Relaxed structures: CuZn3Ga

Films of CuZn3Ga with (010) faces were cut to different thicknesses. Each has the bulk's composition, and bare surfaces. Indices refer to the conventional cell of the ordered crystal (Cmcm). The in-plane lattice was held at the bulk's, and all atoms relaxed.

CuZn3Ga (Cmcm), relaxed in PBEsol:
{"group": "Cmcm", "cell": {"a": 4.298, "b": 11.549, "c": 5.676}, "sites": [["Cu", "4c", 0, 0.0003, 0.25], ["Ga", "4c", 0, 0.3915, 0.25], ["Zn", "4c", 0, 0.3803, 0.75], ["Zn", "8f", 0, 0.182, 0.0043]]}

The (010) surface of CuZn3Ga (Cmcm), 5.7 Å film, relaxed in r2SCAN:
10
Lattice="5.7377 0 0 0 4.2875 0 0 0 17.1769" pbc="T T F"
Zn 0.019 2.144 6.561
Zn 2.85 2.144 6.561
Ga 1.434 0 7.133
Zn 4.303 0 7.182
Cu 4.303 2.144 8.545
Cu 1.434 2.144 8.632
Zn 1.434 0 9.995
Ga 4.303 0 10.044
Zn 2.888 2.144 10.616
Zn 5.719 2.144 10.616

The (010) surface of CuZn3Ga (Cmcm), 5.7 Å film, relaxed in PBEsol:
10
Lattice="5.6745 0 0 0 4.2981 0 0 0 17.1769" pbc="T T F"
Zn 0.001 2.149 6.542
Zn 2.836 2.149 6.542
Ga 1.419 0 7.168
Zn 4.256 0 7.171
Cu 1.419 2.149 8.618
Cu 4.256 2.149 8.559
Zn 1.419 0 10.006
Ga 4.256 0 10.009
Zn 2.838 2.149 10.635
Zn 5.674 2.149 10.635

The (010) surface of CuZn3Ga (Cmcm), 11.5 Å film, relaxed in r2SCAN:
20
Lattice="5.7377 0 0 0 4.2875 0 0 0 22.9179" pbc="T T F"
Zn 2.902 2.144 6.575
Zn 5.705 2.144 6.575
Zn 4.303 0 7.032
Ga 1.434 0 7.072
Cu 1.434 2.144 8.592
Cu 4.303 2.144 8.626
Zn 1.434 0 9.828
Ga 4.303 0 9.794
Zn 0.039 2.144 10.694
Zn 2.83 2.144 10.694
Zn 2.908 0 12.224
Zn 5.699 0 12.224
Ga 1.434 2.144 13.124
Zn 4.303 2.144 13.09
Cu 1.434 0 14.292
Cu 4.303 0 14.325
Ga 4.303 2.144 15.846
Zn 1.434 2.144 15.886
Zn 0.033 0 16.343
Zn 2.836 0 16.343

The (010) surface of CuZn3Ga (Cmcm), 11.5 Å film, relaxed in PBEsol:
20
Lattice="5.6745 0 0 0 4.2981 0 0 0 22.9179" pbc="T T F"
Zn 2.864 2.149 6.557
Zn 5.647 2.149 6.557
Zn 4.256 0 7.014
Ga 1.419 0 7.116
Cu 1.419 2.149 8.611
Cu 4.256 2.149 8.61
Ga 4.256 0 9.759
Zn 1.419 0 9.87
Zn 0.024 2.149 10.7
Zn 2.813 2.149 10.7
Zn 2.861 0 12.218
Zn 5.651 0 12.218
Zn 4.256 2.149 13.048
Ga 1.419 2.149 13.159
Cu 1.419 0 14.308
Cu 4.256 0 14.307
Ga 4.256 2.149 15.802
Zn 1.419 2.149 15.904
Zn 0.027 0 16.361
Zn 2.81 0 16.361

The (010) surface of CuZn3Ga (Cmcm), 17.2 Å film, relaxed in r2SCAN:
30
Lattice="5.7377 0 0 0 4.2875 0 0 0 28.6588" pbc="T T F"
Zn 2.9 2.144 6.549
Zn 5.707 2.144 6.549
Zn 4.303 0 7.022
Ga 1.434 0 7.06
Cu 1.434 2.144 8.574
Cu 4.303 2.144 8.606
Zn 1.434 0 9.817
Ga 4.303 0 9.794
Zn 0.043 2.144 10.673
Zn 2.825 2.144 10.673
Zn 2.909 0 12.229
Zn 5.698 0 12.229
Ga 1.434 2.144 13.039
Zn 4.303 2.144 12.983
Cu 1.434 0 14.314
Cu 4.303 0 14.345
Ga 4.303 2.144 15.62
Zn 1.434 2.144 15.676
Zn 0.04 0 16.429
Zn 2.829 0 16.429
Zn 2.912 2.144 17.985
Zn 5.694 2.144 17.985
Zn 4.303 0 18.842
Ga 1.434 0 18.864
Cu 1.434 2.144 20.053
Cu 4.303 2.144 20.085
Zn 1.434 0 21.636
Ga 4.303 0 21.599
Zn 0.031 2.144 22.109
Zn 2.838 2.144 22.109

The (010) surface of CuZn3Ga (Cmcm), 17.2 Å film, relaxed in PBEsol:
30
Lattice="5.6745 0 0 0 4.2981 0 0 0 28.6588" pbc="T T F"
Zn 2.864 2.149 6.55
Zn 5.647 2.149 6.55
Zn 4.256 0 7.031
Ga 1.419 0 7.129
Cu 1.419 2.149 8.606
Cu 4.256 2.149 8.611
Ga 4.256 0 9.782
Zn 1.419 0 9.872
Zn 0.032 2.149 10.692
Zn 2.805 2.149 10.692
Zn 2.859 0 12.23
Zn 5.652 0 12.23
Zn 4.256 2.149 12.953
Ga 1.419 2.149 13.083
Cu 1.419 0 14.334
Cu 4.256 0 14.325
Ga 4.256 2.149 15.576
Zn 1.419 2.149 15.706
Zn 0.022 0 16.429
Zn 2.815 0 16.429
Zn 2.87 2.149 17.967
Zn 5.642 2.149 17.967
Zn 4.256 0 18.787
Ga 1.419 0 18.877
Cu 1.419 2.149 20.048
Cu 4.256 2.149 20.053
Ga 4.256 0 21.53
Zn 1.419 0 21.628
Zn 0.027 2.149 22.109
Zn 2.81 2.149 22.109

The (010) surface of CuZn3Ga (Cmcm), 23.0 Å film, relaxed in r2SCAN:
40
Lattice="5.7377 0 0 0 4.2875 0 0 0 34.3998" pbc="T T F"
Zn 2.908 2.144 6.539
Zn 5.698 2.144 6.539
Ga 1.434 0 7.041
Zn 4.303 0 7.007
Cu 1.434 2.144 8.551
Cu 4.303 2.144 8.59
Zn 1.434 0 9.796
Ga 4.303 0 9.772
Zn 0.045 2.144 10.652
Zn 2.824 2.144 10.652
Zn 2.911 0 12.209
Zn 5.696 0 12.209
Ga 1.434 2.144 13.015
Zn 4.303 2.144 12.962
Cu 1.434 0 14.294
Cu 4.303 0 14.327
Ga 4.303 2.144 15.61
Zn 1.434 2.144 15.66
Zn 0.04 0 16.409
Zn 2.829 0 16.409
Zn 2.909 2.144 17.991
Zn 5.697 2.144 17.991
Zn 4.303 0 18.74
Ga 1.434 0 18.79
Cu 1.434 2.144 20.072
Cu 4.303 2.144 20.106
Zn 1.434 0 21.438
Ga 4.303 0 21.385
Zn 0.042 2.144 22.19
Zn 2.827 2.144 22.19
Zn 2.914 0 23.747
Zn 5.693 0 23.747
Ga 1.434 2.144 24.628
Zn 4.303 2.144 24.604
Cu 1.434 0 25.81
Cu 4.303 0 25.849
Zn 1.434 2.144 27.392
Ga 4.303 2.144 27.359
Zn 0.039 0 27.861
Zn 2.83 0 27.861

The (010) surface of CuZn3Ga (Cmcm), 23.0 Å film, relaxed in PBEsol:
40
Lattice="5.6745 0 0 0 4.2981 0 0 0 34.3998" pbc="T T F"
Zn 2.871 2.149 6.542
Zn 5.641 2.149 6.542
Zn 4.256 0 7.023
Ga 1.419 0 7.117
Cu 1.419 2.149 8.594
Cu 4.256 2.149 8.604
Ga 4.256 0 9.771
Zn 1.419 0 9.859
Zn 0.035 2.149 10.684
Zn 2.803 2.149 10.684
Zn 2.864 0 12.222
Zn 5.648 0 12.222
Zn 4.256 2.149 12.951
Ga 1.419 2.149 13.073
Cu 1.419 0 14.325
Cu 4.256 0 14.321
Ga 4.256 2.149 15.584
Zn 1.419 2.149 15.702
Zn 0.027 0 16.419
Zn 2.81 0 16.419
Zn 2.864 2.149 17.981
Zn 5.648 2.149 17.981
Zn 4.256 0 18.698
Ga 1.419 0 18.816
Cu 1.419 2.149 20.079
Cu 4.256 2.149 20.075
Ga 4.256 0 21.326
Zn 1.419 0 21.449
Zn 0.027 2.149 22.177
Zn 2.81 2.149 22.177
Zn 2.872 0 23.716
Zn 5.64 0 23.716
Zn 4.256 2.149 24.541
Ga 1.419 2.149 24.629
Cu 1.419 0 25.796
Cu 4.256 0 25.806
Ga 4.256 2.149 27.283
Zn 1.419 2.149 27.377
Zn 0.033 0 27.857
Zn 2.804 0 27.857
